Relaxed structures from a DFT study of In on Hf's site in HfSiO4 (I41/amd)

They can include metastable forms and reference structures, such as a clean host or a free molecule. Learned potentials proposed many of the starting structures, and made any amorphous part.

A periodic cell (Hf41InO168Si42, charge -3), relaxed in r2SCAN:
252
Lattice="-13.1625 0 5.9708 -6.5812 -13.1625 0 3.2906 3.2906 14.927" pbc="T T T"
O -4.489 -8.217 0.602
Si -3.283 -4.934 0.759
O -6.577 -12.774 1.196
O -6.605 -10.361 1.165
O -9.871 -12.737 1.826
O -3.308 -3.702 1.826
O -3.26 -6.115 1.876
Hf -3.294 -1.644 2.241
Si -6.589 -11.543 2.256
Si -6.587 -4.912 2.254
O -1.223 -1.653 2.659
O -5.363 -1.625 2.655
O -7.86 -8.234 2.777
O -5.317 -8.236 2.868
O -11.945 -11.523 3.313
O -7.805 -11.536 3.342
O -7.805 -4.917 3.338
O -5.375 -4.932 3.343
Hf -9.878 -11.512 3.736
Hf -9.88 -4.941 3.74
Hf -3.296 -4.943 3.75
Si -6.583 -1.635 3.728
Si -6.609 -8.233 3.797
O -9.878 -2.862 4.148
O -3.297 -2.858 4.148
O -3.294 -0.427 4.148
O -9.917 -9.454 4.167
O -9.916 -7.003 4.167
O -3.26 -6.994 4.194
O -13.187 -9.447 4.788
O -13.188 -7.002 4.79
O -6.585 -2.852 4.803
O -6.581 -0.426 4.815
O -0.005 -0.436 4.816
O -6.638 -9.454 4.881
O -6.637 -7.008 4.87
Hf -13.175 -11.512 5.22
Hf -6.591 -11.517 5.242
Si -9.931 -8.229 5.238
Hf -13.175 -4.933 5.223
Hf -6.596 -4.937 5.231
Si -9.875 -1.642 5.223
Si -3.295 -1.643 5.227
O -17.653 -11.491 5.637
O -11.102 -11.526 5.642
O -8.668 -11.526 5.649
O -11.107 -4.93 5.643
O -8.68 -4.93 5.641
O -15.223 -11.553 5.654
O -4.522 -4.932 5.654
O -2.082 -4.923 5.652
O -15.346 -8.228 6.251
O -11.151 -8.23 6.309
O -8.708 -8.233 6.318
O -4.531 -8.233 6.31
O -11.088 -1.65 6.306
O -8.658 -1.642 6.301
O -4.515 -1.64 6.299
O -2.075 -1.641 6.3
Si -16.446 -11.517 6.725
Si -9.887 -11.525 6.723
Hf -13.32 -8.224 6.676
Hf -6.618 -8.227 6.735
Si -9.893 -4.934 6.724
Si -3.302 -4.933 6.74
Hf -13.162 -1.641 6.71
Hf -6.585 -1.639 6.71
O -13.19 -10.299 7.122
O -13.192 -6.152 7.127
O -6.634 -6.15 7.122
O -13.159 -3.717 7.138
O -6.629 -3.709 7.101
O -6.579 0.431 7.135
O -0.001 0.426 7.134
O -6.595 -10.31 7.155
O -16.427 -10.336 7.841
O -9.887 -10.309 7.8
O -9.895 -6.153 7.796
O -3.307 -6.169 7.785
O -9.889 -3.713 7.795
O -3.304 -3.697 7.784
O -9.888 0.414 7.793
O -3.302 0.423 7.8
Si -13.171 -11.51 8.207
Hf -16.476 -8.225 8.225
Hf -9.922 -8.226 8.197
Hf -3.303 -8.209 8.219
Si -13.168 -4.939 8.211
Si -6.633 -4.924 8.184
Hf -3.292 -1.663 8.221
Hf -9.878 -1.647 8.211
Si -0.005 1.634 8.223
O -14.385 -8.231 8.61
O -11.956 -8.233 8.637
O -7.824 -8.234 8.624
O -5.389 -8.233 8.623
O -11.947 -1.652 8.63
O -7.804 -1.64 8.619
O -5.375 -1.641 8.614
O -1.209 -1.629 8.609
O -5.39 -4.922 9.195
O -18.539 -11.525 9.317
O -14.379 -11.528 9.297
O -11.952 -11.504 9.286
O -14.378 -4.92 9.3
O -11.952 -4.947 9.291
O -7.837 -4.924 9.259
O -1.224 1.631 9.295
O 1.214 1.635 9.296
Hf -16.458 -11.509 9.705
Si -13.176 -8.232 9.695
Si -6.605 -8.236 9.703
Hf -9.86 -4.94 9.724
Si -13.166 -1.649 9.703
Si -6.587 -1.639 9.699
Si 0.006 -1.633 9.689
Hf -3.297 1.641 9.703
Hf -3.362 -4.936 9.822
O -9.881 -9.452 10.118
O -9.887 -7.017 10.113
O -3.29 -7.047 10.095
O -9.878 -2.855 10.115
O -3.282 -2.825 10.097
O -9.87 -0.426 10.118
O -3.292 -0.415 10.121
O -16.421 -9.463 10.163
O -6.6 -9.46 10.774
O -13.184 -9.446 10.782
O -13.188 -7.016 10.779
O -6.599 -7.026 10.78
O -13.164 -2.863 10.782
O -6.59 -2.844 10.78
O -6.586 -0.417 10.771
O 0.009 -0.42 10.768
Si -16.465 -8.229 11.213
Si -9.877 -8.232 11.191
Si -3.291 -8.232 11.203
Hf -13.171 -4.94 11.193
Hf -6.449 -4.935 11.182
Si -9.868 -1.642 11.195
Si -3.286 -1.639 11.203
Hf -6.588 1.64 11.196
Hf -0.004 1.639 11.21
O -4.544 -4.938 11.46
O -2.032 -4.938 11.498
O -17.678 -11.52 11.622
O -15.238 -11.527 11.618
O -11.107 -4.936 11.613
O -8.673 -4.937 11.598
O -4.513 1.64 11.61
O -2.08 1.644 11.608
O 2.075 1.648 11.613
O -4.518 -8.268 12.264
O -15.248 -8.233 12.295
O -11.098 -8.23 12.265
O -8.664 -8.233 12.274
O -11.088 -1.642 12.269
O -8.656 -1.638 12.278
O -4.513 -1.605 12.264
O -2.054 -1.632 12.26
Hf -13.176 -8.231 12.683
Hf -6.573 -8.212 12.684
Si -9.872 -4.937 12.678
Hf -6.566 -1.662 12.685
Hf 0.015 -1.677 12.684
Hf -13.164 -1.65 12.684
Si -9.876 1.647 12.693
Si -3.294 1.634 12.69
O -13.165 -10.308 13.099
O -6.588 -10.298 13.102
O -13.165 -6.158 13.087
O -6.578 -6.162 13.111
Si -2.42 -4.938 13.098
O -13.161 -3.719 13.089
O -6.576 -3.71 13.111
O -6.589 0.425 13.099
O 0.002 0.434 13.101
O -3.273 -6.219 13.701
O -3.27 -3.654 13.7
O -16.461 -10.303 13.774
O -9.88 -10.301 13.758
O -9.883 -6.157 13.759
O -9.881 -3.716 13.759
O -9.875 0.428 13.769
O -3.283 0.429 13.775
Hf -9.871 -8.227 14.17
Hf -3.292 -8.173 14.192
Si -13.178 -4.939 14.169
Si -6.569 -4.936 14.178
Hf -3.288 -1.701 14.192
Hf -9.865 -1.647 14.177
Si -6.584 1.638 14.18
Si 0 1.647 14.18
O -14.377 -8.246 14.584
O -11.945 -8.242 14.576
O -7.805 -8.228 14.598
O -5.376 -8.239 14.592
O -1.199 -1.671 14.598
O -11.94 -1.632 14.579
O -7.801 -1.644 14.601
O -5.373 -1.631 14.593
O -14.38 -4.937 15.236
O -11.937 -4.939 15.225
O -7.82 -4.935 15.236
O -5.428 -4.936 15.323
O -7.801 1.642 15.259
O -5.367 1.643 15.257
O 1.215 1.646 15.262
O -1.216 1.656 15.261
Si -13.159 -8.241 15.659
Si -6.585 -8.227 15.674
Hf -9.862 -4.936 15.661
Si -6.581 -1.642 15.677
Hf -3.29 1.639 15.661
Hf -9.874 1.651 15.675
In -3.334 -4.938 15.757
O -16.455 -9.457 16.092
O -9.868 -9.447 16.074
O -9.871 -7.019 16.078
O -9.869 -2.851 16.08
O -3.317 -2.804 16.092
O -9.865 -0.422 16.081
O -3.282 -0.389 16.122
O -13.155 -9.456 16.736
O -13.141 -7.019 16.718
O -13.14 -2.855 16.718
O -6.596 -7.022 16.767
O -6.592 -2.848 16.768
O -6.58 -0.421 16.754
Hf -13.12 -4.936 17.12
Si -9.867 -8.236 17.157
Hf -6.578 -4.936 17.168
Si -9.866 -1.636 17.161
Hf -6.582 1.651 17.173
O -11.049 -4.934 17.516
O -8.649 -4.935 17.581
O -8.656 1.643 17.579
O -4.51 1.658 17.579
O -11.076 -8.262 18.239
O -15.22 -8.238 18.228
O -11.075 -1.609 18.241
O -8.653 -1.639 18.242
Si -9.883 -4.933 18.643
Hf -13.15 -8.194 18.651
Si -9.87 1.655 18.664
O -12.981 -6.196 19.027
O -12.983 -3.675 19.029
O -6.582 2.858 19.069
O -9.868 0.432 19.738
O -9.863 2.862 19.747
Si -13.479 -4.935 20.062
O -11.932 -1.607 20.584

A periodic cell (Hf15InO64Si16, charge -3), relaxed in r2SCAN:
96
Lattice="6.5812 -6.5812 5.9708 6.5812 6.5812 5.9708 -6.5812 -6.5812 5.9708" pbc="T T T"
O 1.226 -1.66 2.682
O -1.218 -1.65 2.677
Si 0.001 -1.646 3.747
Hf 3.23 1.645 3.764
O 3.301 -2.858 4.193
O 3.287 -0.434 4.177
O 0.025 -2.838 4.834
O -0.024 -0.416 4.817
Hf -0.08 -4.941 5.124
Si 3.284 -1.64 5.265
O 4.449 1.661 5.616
O -4.533 -4.943 5.685
O 2.066 -4.934 5.675
O 4.51 -4.94 5.676
O 2.021 1.638 5.687
O -2.105 -4.936 5.751
O 2.046 -1.63 6.314
O 4.466 -1.643 6.36
Si 3.274 -4.936 6.741
Hf -0.003 -1.658 6.727
In 6.582 -1.62 6.737
Si 3.27 1.643 6.739
Hf 6.584 4.9 6.73
Si -3.343 -4.938 6.777
O 6.553 0.48 7.036
O -0.049 -6.174 7.14
O 6.57 -3.76 7.137
O -0.05 -3.705 7.118
O 6.647 2.896 7.107
O 6.57 -6.187 7.185
O -3.351 -6.165 7.84
O 3.293 -6.168 7.802
O -3.35 -3.719 7.846
O 3.287 -3.718 7.814
O 3.293 0.426 7.809
Si 7.463 1.623 7.814
O 3.295 2.869 7.802
Hf -3.274 -8.258 8.235
Hf 3.293 -8.242 8.237
Si -0.053 -4.931 8.169
Si 6.56 -4.946 8.237
Hf 3.319 -1.634 8.23
O -1.216 -8.23 8.615
O 1.221 -8.247 8.605
O -1.209 -1.661 8.64
O 1.222 -1.639 8.637
O 5.329 -1.657 8.731
O 7.85 -1.615 8.744
O 1.182 -4.91 9.201
O -1.273 -4.914 9.256
O 5.341 -4.938 9.324
O 7.761 -4.937 9.33
O 7.827 1.615 9.413
O 5.321 1.647 9.451
Si 0.006 -8.236 9.688
Hf 3.259 -4.932 9.728
Si 0.006 -1.637 9.711
Si 6.582 -1.65 9.741
Hf 3.41 1.642 9.736
Hf 9.929 1.639 9.765
O 3.269 -9.437 10.146
O 3.293 -7.031 10.112
O 3.284 -2.847 10.12
O 9.881 -2.867 10.153
O 3.258 -0.427 10.151
O 9.914 -0.429 10.182
O 0.014 -9.468 10.729
O -0.014 -6.958 10.65
O -0.025 -2.86 10.767
O 6.564 -2.882 10.82
O 6.59 -0.46 10.843
O 0.009 -0.434 10.804
Hf -0.062 -4.953 11.133
Hf 0.024 -11.5 11.22
Si 3.299 -8.219 11.222
Si 9.879 -1.658 11.229
Si 3.288 -1.649 11.211
Hf 6.436 -4.938 11.263
O 2.043 -4.915 11.388
O 4.365 -4.951 11.675
O 4.54 -8.259 12.265
O 2.127 -8.174 12.336
O 2.078 -1.679 12.295
O 8.657 -1.663 12.292
O 11.091 -1.664 12.306
O 4.506 -1.62 12.281
Hf 6.572 -1.643 12.696
Si 2.983 -4.951 12.809
O 6.546 -6.159 13.129
O 6.542 -3.728 13.136
O 3.5 -6.194 13.845
O 3.458 -3.678 13.824
Hf 3.295 -8.199 14.205
Si 6.584 -4.945 14.217
O 5.401 -4.951 15.331
O 7.814 -4.953 15.261

A periodic cell (Hf41InO168Si42, charge -3), relaxed in r2SCAN:
252
Lattice="-13.1625 0 5.9708 -6.5812 -13.1625 0 3.2906 3.2906 14.927" pbc="T T T"
O -4.44 -8.185 0.367
Si -3.567 -4.941 0.849
O -6.571 -10.339 1.126
O -6.574 -12.75 1.173
O -9.868 -12.728 1.823
Si -5.673 -4.946 1.815
O -3.059 -6.19 1.886
O -3.09 -3.664 1.864
Si -6.578 -11.515 2.233
Hf -3.269 -1.671 2.245
O -7.839 -8.243 2.741
O -5.351 -1.657 2.653
O -1.203 -1.61 2.667
O -5.304 -8.188 2.751
O -11.949 -11.524 3.318
O -7.794 -11.514 3.32
O -5.352 -4.952 3.422
O -7.865 -4.933 3.472
Hf -9.873 -11.514 3.719
Si -6.576 -8.219 3.742
Si -6.577 -1.647 3.72
Hf -9.784 -4.942 3.771
Hf -3.253 -4.944 3.775
O -9.897 -9.463 4.169
O -9.908 -7.023 4.167
O -3.244 -7.012 4.199
O -3.277 -2.857 4.177
O -9.889 -2.844 4.152
O -3.287 -0.418 4.156
O -13.141 -9.452 4.805
O -6.571 -9.452 4.824
O -13.178 -7.017 4.826
O -6.576 -2.827 4.831
O -6.583 -0.418 4.795
O 0.005 -0.421 4.826
O -6.586 -7.041 4.866
Hf -6.691 -4.94 5.103
Hf -13.162 -11.518 5.222
Hf -6.582 -11.501 5.228
Si -9.886 -8.236 5.233
Si -9.884 -1.639 5.231
Si -3.29 -1.632 5.232
Hf -13.269 -4.936 5.251
O -17.66 -11.525 5.631
O -15.232 -11.515 5.641
O -11.092 -11.522 5.637
O -8.653 -11.511 5.638
O -4.517 -4.94 5.649
O -11.175 -4.929 5.697
O -8.717 -4.934 5.747
O -2.065 -4.936 5.674
O -15.193 -8.272 6.274
O -11.096 -8.234 6.324
O -8.672 -8.236 6.319
O -4.496 -8.245 6.326
O -11.097 -1.641 6.315
O -8.67 -1.642 6.314
O -4.506 -1.627 6.312
O -2.074 -1.634 6.312
Si -16.451 -11.512 6.72
Si -9.874 -11.511 6.709
Hf -13.17 -8.224 6.728
Hf -6.586 -8.209 6.713
Si -3.316 -4.942 6.717
Hf -6.592 -1.662 6.706
Hf -13.172 -1.644 6.723
Si -9.963 -4.933 6.759
O -13.156 -10.307 7.128
O -6.583 -10.298 7.136
O -6.614 -3.698 7.144
O -6.592 0.424 7.127
O 0.001 0.431 7.139
O -13.193 -6.16 7.163
O -6.613 -6.173 7.156
O -13.199 -3.709 7.16
O -16.448 -10.31 7.809
O -9.879 -10.301 7.798
O -9.925 -6.153 7.84
O -3.296 -6.159 7.803
O -9.924 -3.713 7.842
O -3.297 -3.72 7.793
O -9.876 0.429 7.797
O -3.29 0.435 7.783
Si -13.169 -11.523 8.204
Si -6.581 -11.511 8.212
Hf -16.444 -8.193 8.217
Hf -9.877 -8.221 8.214
Hf -3.294 -8.236 8.218
Si -13.182 -4.933 8.227
Si -6.608 -4.932 8.188
Hf -9.88 -1.642 8.216
Hf -3.306 -1.644 8.196
O -14.361 -8.27 8.633
O -11.936 -8.232 8.646
O -7.81 -8.233 8.633
O -5.365 -8.232 8.633
O -11.938 -1.644 8.642
O -7.817 -1.64 8.627
O -5.381 -1.641 8.617
O -1.226 -1.644 8.622
O -18.529 -11.518 9.297
O -14.38 -11.52 9.292
O -11.952 -11.519 9.282
O -11.949 -4.935 9.299
O -7.815 -4.932 9.292
O -5.384 -4.934 9.268
O -1.221 1.648 9.283
O 1.218 1.652 9.29
O -14.34 -4.926 9.364
Hf -16.457 -11.506 9.698
Hf -9.877 -11.511 9.686
Si -13.158 -8.237 9.714
Si -6.587 -8.23 9.701
Hf -9.883 -4.932 9.716
Hf -3.303 -4.944 9.681
Si -13.156 -1.634 9.715
Si -6.597 -1.643 9.697
Si -0.008 -1.645 9.703
O -16.429 -9.461 10.147
O -9.873 -9.44 10.119
O -9.869 -7.007 10.136
O -3.294 -7.026 10.109
O -9.872 -2.857 10.138
O -3.334 -2.862 10.078
O -9.874 -0.422 10.124
O -3.332 -0.419 10.067
O -13.158 -9.451 10.797
O -6.588 -9.445 10.78
O -13.159 -7.021 10.797
O -6.59 -7.011 10.777
O -6.602 -2.861 10.772
O -13.158 -2.85 10.798
O -6.604 -0.424 10.772
O 0.007 -0.414 10.757
Si -3.324 -1.637 11.145
Si -16.443 -8.241 11.216
Si -9.871 -8.229 11.203
Si -3.291 -8.238 11.195
Hf -13.161 -4.935 11.202
Hf -6.587 -4.935 11.178
Si -9.877 -1.635 11.206
Hf -6.589 1.641 11.194
Hf 0.001 1.643 11.198
O -17.671 -11.523 11.616
O -15.237 -11.524 11.616
O -4.52 -4.967 11.553
O -2.085 -4.954 11.553
O -11.089 -4.934 11.617
O -8.661 -4.935 11.619
O -4.516 1.663 11.588
O -2.083 1.653 11.586
O 2.079 1.66 11.607
O -4.551 -1.615 12.211
O -2.088 -1.615 12.163
O -15.229 -8.245 12.302
O -11.087 -8.232 12.28
O -8.654 -8.227 12.279
O -4.517 -8.248 12.258
O -11.093 -1.637 12.283
O -8.664 -1.638 12.287
Si -3.301 -4.953 12.642
Hf -13.159 -8.231 12.698
Hf -6.577 -8.222 12.687
Si -9.875 -4.937 12.699
Hf -13.162 -1.639 12.695
Hf -6.597 -1.646 12.693
Hf -0.009 -1.645 12.702
Si -9.873 1.639 12.693
Si -3.299 1.658 12.667
O -13.163 -10.302 13.107
O -6.595 -10.285 13.101
O -13.153 -6.157 13.106
O -6.587 -6.149 13.091
O -13.154 -3.718 13.107
O -6.59 -3.724 13.087
O -6.596 0.436 13.092
O 0.024 0.465 13.066
O -3.324 -3.67 13.599
O -9.866 -10.291 13.748
O -3.287 -6.199 13.664
O -3.323 0.438 13.722
O -16.452 -10.311 13.773
O -9.884 -6.159 13.769
O -9.885 -3.717 13.771
O -9.875 0.424 13.775
Hf -3.328 -1.665 14.092
Hf -9.867 -8.234 14.191
Hf -3.286 -8.205 14.186
Si -13.16 -4.937 14.182
Si -6.596 -4.935 14.181
Hf -9.874 -1.648 14.202
Si -6.585 1.642 14.184
Si 0.011 1.653 14.175
O -1.229 -1.624 14.357
O -5.401 -1.625 14.548
O -14.376 -8.232 14.602
O -11.945 -8.232 14.596
O -7.797 -8.216 14.594
O -5.372 -8.225 14.585
O -11.956 -1.644 14.589
O -7.808 -1.649 14.613
O -14.385 -4.94 15.242
O -7.835 -4.935 15.235
O 1.229 1.692 15.248
O -11.946 -4.943 15.262
O -5.42 -4.939 15.284
O -7.804 1.643 15.259
O -5.367 1.645 15.254
O -1.205 1.626 15.25
Si -13.159 -8.235 15.679
Si -6.579 -8.221 15.676
Hf -9.872 -4.936 15.691
In -3.288 -4.901 15.662
Si -6.567 -1.644 15.686
Hf -9.87 1.638 15.684
Hf -3.286 1.605 15.655
O -3.289 -2.798 15.961
O -3.214 -0.392 16.034
O -16.451 -9.452 16.083
O -9.864 -9.445 16.081
O -9.876 -7.015 16.088
O -9.895 -2.858 16.094
O -9.891 -0.433 16.095
O -13.163 -2.874 16.729
O -6.59 -2.866 16.749
O -6.581 -0.411 16.739
O -13.158 -9.452 16.753
O -13.159 -7.016 16.752
O -6.593 -7.009 16.759
Si -9.872 -8.236 17.164
Hf -13.169 -4.935 17.165
Hf -6.554 -4.916 17.171
Si -9.868 -1.646 17.192
Hf -6.572 1.624 17.177
O -11.085 -4.948 17.585
O -8.659 -4.932 17.575
O -8.658 1.641 17.582
O -4.504 1.656 17.572
O -15.228 -8.249 18.23
O -11.09 -8.228 18.243
O -11.102 -1.645 18.259
O -8.672 -1.64 18.264
Hf -13.165 -8.23 18.66
Si -9.866 -4.935 18.664
Si -9.872 1.649 18.667
O -13.151 -3.753 19.034
O -13.177 -6.165 19.071
O -6.58 2.869 19.082
O -9.862 2.87 19.738
O -9.901 0.439 19.753
Si -13.143 -4.939 20.151
O -12.066 -1.654 20.602

A periodic cell (Hf15InO64Si16, charge +1), relaxed in HSE06:
96
Lattice="6.5812 -6.5812 5.9708 6.5812 6.5812 5.9708 -6.5812 -6.5812 5.9708" pbc="T T T"
O -1.191 -1.692 2.641
O 1.228 -1.658 2.696
Si -0.01 -1.666 3.743
Hf 3.287 1.628 3.748
O 3.296 -2.842 4.148
O 3.262 -0.431 4.155
O -0.068 -2.862 4.839
O -0.077 -0.463 4.831
Hf -0.01 -4.952 5.223
Si 3.241 -1.64 5.234
O -4.503 -4.91 5.647
O -2.083 -4.914 5.648
O 2.067 -4.875 5.628
O 4.494 -4.92 5.632
O 4.515 1.618 5.638
O 2.086 1.642 5.653
O 2.009 -1.659 6.29
O 4.414 -1.592 6.334
Si -3.295 -4.906 6.729
Si 3.283 -4.903 6.703
Hf -0.009 -1.662 6.711
Si 3.305 1.635 6.723
Hf 6.62 4.927 6.744
In 6.402 -1.742 6.881
O 0.047 -6.157 7.133
O 6.611 -3.798 7.121
O 6.543 0.436 7.054
O 6.597 2.845 7.134
O 6.583 -6.192 7.158
O -0.063 -3.727 7.159
O 3.275 -6.129 7.749
O -3.274 -6.125 7.805
O -3.326 -3.694 7.817
O 3.3 -3.699 7.796
O 3.268 0.435 7.814
O 3.335 2.853 7.788
Hf 3.343 -8.219 8.14
Hf -3.274 -8.21 8.234
Si 0.011 -4.955 8.218
Si 6.596 -4.973 8.225
Hf 3.273 -1.624 8.243
Si 6.567 1.601 8.191
O 1.266 -8.388 8.542
O 1.21 -1.659 8.617
O 7.841 -1.663 8.636
O -1.192 -1.648 8.624
O -1.159 -8.114 8.7
O 5.324 -1.659 8.765
O -1.17 -5.043 9.339
O 7.797 -4.979 9.314
O 1.228 -4.896 9.285
O 5.383 -4.922 9.297
O 5.363 1.61 9.284
O 7.777 1.622 9.277
Si 0.104 -8.406 9.64
Hf 3.311 -4.881 9.681
Si 6.62 -1.66 9.727
Si 0.023 -1.646 9.708
Hf 3.278 1.647 9.707
Hf 9.863 1.67 9.703
O 3.401 -6.964 9.986
O 3.227 -9.411 10.1
O 3.279 -2.837 10.147
O 9.91 -0.425 10.149
O 9.938 -2.86 10.152
O 3.268 -0.415 10.15
O -0.083 -9.513 10.747
O 0.665 -7.131 10.703
O 0.012 -2.859 10.787
O 6.642 -2.869 10.806
O 0.024 -0.452 10.791
O 6.635 -0.443 10.797
Si 3.201 -8.127 11.046
Hf -0.008 -11.553 11.211
Hf 0.034 -4.865 11.221
Hf 6.579 -4.948 11.21
Si 3.31 -1.627 11.224
Si 9.916 -1.641 11.217
O 1.6 -7.757 11.633
O 4.505 -4.951 11.621
O 2.096 -4.914 11.608
O 4.132 -8.203 12.334
O 2.106 -1.641 12.312
O 4.529 -1.633 12.298
O 8.694 -1.643 12.258
O 11.128 -1.641 12.277
Si 3.296 -4.936 12.701
Hf 6.613 -1.657 12.671
O 6.569 -6.177 13.102
O 6.541 -3.742 13.117
O 3.231 -6.156 13.777
O 3.317 -3.719 13.778
Si 6.566 -4.965 14.184
Hf 3.34 -8.209 14.323
O 5.352 -4.995 15.252
O 7.783 -4.944 15.256

A periodic cell (Hf15InO64Si16, charge -1), relaxed in HSE06:
96
Lattice="6.5812 -6.5812 5.9708 6.5812 6.5812 5.9708 -6.5812 -6.5812 5.9708" pbc="T T T"
O -1.217 -1.648 2.661
O 1.216 -1.646 2.662
Si 0 -1.646 3.732
Hf 3.292 1.646 3.73
O 3.294 -2.858 4.145
O 3.295 -0.435 4.145
O 0.001 -2.863 4.803
O -0.001 -0.43 4.802
Hf -0.001 -4.94 5.224
Si 3.29 -1.646 5.229
O -4.498 -4.943 5.636
O -2.076 -4.934 5.644
O 2.076 -4.935 5.643
O 4.497 -4.941 5.635
O 2.076 1.641 5.643
O 4.497 1.65 5.635
O 2.058 -1.645 6.286
O 4.466 -1.648 6.332
Si -3.292 -4.936 6.718
Si 3.291 -4.936 6.717
Hf -0.001 -1.646 6.718
In 6.582 -1.646 6.717
Si 3.291 1.643 6.717
Hf 6.583 4.935 6.716
O 6.58 -6.169 7.149
O 0 -6.145 7.139
O 6.582 -3.761 7.103
O 0.001 -3.723 7.128
O 6.58 0.469 7.104
O 6.582 2.876 7.149
O -3.293 -6.152 7.791
O 3.294 -6.151 7.791
O -3.287 -3.729 7.799
O 3.285 -3.73 7.799
O 3.287 0.437 7.798
O 3.292 2.858 7.791
Hf -3.288 -8.228 8.208
Hf 3.288 -8.228 8.211
Si 0 -4.93 8.211
Si 6.581 -4.937 8.205
Hf 3.311 -1.646 8.208
Si 6.581 1.645 8.206
O -1.215 -8.228 8.601
O 1.214 -8.226 8.6
O -1.213 -1.646 8.624
O 1.213 -1.646 8.624
O 5.326 -1.647 8.713
O 7.836 -1.647 8.713
O -1.219 -4.917 9.277
O 1.219 -4.918 9.277
O 5.369 -4.931 9.288
O 7.793 -4.932 9.289
O 5.369 1.641 9.289
O 7.793 1.64 9.29
Si 0 -8.228 9.687
Hf 3.289 -4.935 9.704
Si 0 -1.646 9.703
Si 6.581 -1.646 9.718
Hf 3.289 1.643 9.704
Hf 9.873 1.643 9.701
O 3.285 -9.44 10.116
O 3.287 -7.015 10.116
O 3.27 -2.865 10.128
O 9.892 -2.865 10.128
O 3.271 -0.427 10.128
O 9.892 -0.428 10.129
O 0.001 -9.484 10.691
O -0.002 -6.974 10.693
O 0 -2.86 10.78
O 6.582 -2.861 10.805
O -0.001 -0.434 10.781
O 6.581 -0.432 10.804
Hf 0.001 -11.498 11.199
Si 3.291 -8.228 11.199
Hf 0.001 -4.958 11.2
Hf 6.58 -4.934 11.195
Si 3.284 -1.646 11.193
Si 9.879 -1.646 11.195
O 2.083 -4.933 11.607
O 4.505 -4.939 11.615
O 2.115 -8.226 12.301
O 4.523 -8.229 12.256
O 2.077 -1.646 12.277
O 4.499 -1.646 12.265
O 8.664 -1.646 12.266
O 11.085 -1.647 12.278
Si 3.29 -4.938 12.688
Hf 6.58 -1.646 12.687
O 6.581 -6.15 13.098
O 6.582 -3.729 13.111
O 3.296 -6.144 13.77
O 3.288 -3.722 13.761
Hf 3.27 -8.228 14.175
Si 6.581 -4.944 14.182
O 5.363 -4.957 15.248
O 7.8 -4.959 15.247

A periodic cell (Hf15InO64Si16, charge -2, net moment 1 μB), relaxed in HSE06:
96
Lattice="6.5812 -6.5812 5.9708 6.5812 6.5812 5.9708 -6.5812 -6.5812 5.9708" pbc="T T T"
O -1.224 -1.646 2.673
O 1.224 -1.646 2.674
Si 0 -1.646 3.732
Hf 3.294 1.648 3.73
O 3.283 -2.858 4.135
O 3.283 -0.435 4.135
O 0 -2.87 4.79
O 0 -0.423 4.791
Hf -0.001 -4.935 5.231
Si 3.237 -1.646 5.221
O -4.495 -4.94 5.631
O -2.077 -4.93 5.65
O 2.077 -4.93 5.649
O 4.495 -4.941 5.63
O 2.077 1.637 5.649
O 4.495 1.648 5.63
O 1.99 -1.647 6.249
O 4.362 -1.646 6.352
Si -3.295 -4.933 6.718
Si 3.295 -4.933 6.717
Hf -0.001 -1.646 6.724
In 6.582 -1.646 6.717
Si 3.295 1.64 6.717
Hf 6.582 4.935 6.71
O 0.001 -6.143 7.148
O 6.581 -3.865 7.083
O 0 -3.726 7.122
O 6.581 0.573 7.082
O 6.581 -6.238 7.185
O 6.581 2.946 7.186
O -3.298 -6.151 7.785
O 3.297 -6.151 7.785
O -3.287 -3.732 7.804
O 3.287 -3.733 7.804
O 3.287 0.44 7.804
O 3.298 2.858 7.785
Hf -3.293 -8.228 8.201
Hf 3.292 -8.228 8.204
Si 6.581 -4.991 8.214
Si 0 -4.925 8.215
Hf 3.321 -1.647 8.207
Si 6.581 1.698 8.214
O -1.221 -8.228 8.576
O 1.22 -8.229 8.575
O -1.215 -1.647 8.627
O 1.215 -1.647 8.627
O 5.272 -1.646 8.827
O 7.891 -1.646 8.828
O -1.229 -4.889 9.264
O 1.229 -4.889 9.263
O 5.369 -4.945 9.298
O 7.793 -4.944 9.299
O 5.369 1.652 9.299
O 7.793 1.652 9.3
Si 0 -8.228 9.661
Hf 3.287 -4.933 9.704
Si 0 -1.647 9.703
Si 6.581 -1.646 9.745
Hf 3.287 1.64 9.704
Hf 9.876 1.641 9.701
O 3.299 -9.44 10.106
O 3.298 -7.015 10.106
O 3.243 -2.876 10.142
O 9.919 -2.875 10.142
O 3.243 -0.417 10.142
O 9.92 -0.418 10.142
O -0.001 -9.537 10.578
O 0 -6.918 10.577
O -0.001 -2.861 10.778
O 6.581 -2.867 10.829
O 0 -0.432 10.778
O 6.581 -0.426 10.829
Hf 0.001 -11.488 11.2
Si 3.344 -8.228 11.191
Hf 0.001 -4.967 11.2
Hf 6.58 -4.939 11.202
Si 3.279 -1.646 11.19
Si 9.884 -1.646 11.191
O 2.086 -4.934 11.602
O 4.504 -4.944 11.62
O 4.592 -8.227 12.219
O 2.219 -8.228 12.322
O 2.079 -1.646 12.282
O 4.496 -1.646 12.257
O 8.666 -1.646 12.257
O 11.083 -1.646 12.283
Si 3.286 -4.942 12.688
Hf 6.58 -1.647 12.688
O 6.582 -6.148 13.093
O 6.581 -3.732 13.118
O 3.294 -6.142 13.775
O 3.283 -3.723 13.756
Hf 3.261 -8.228 14.175
Si 6.581 -4.949 14.185
O 5.352 -4.984 15.234
O 7.81 -4.984 15.234
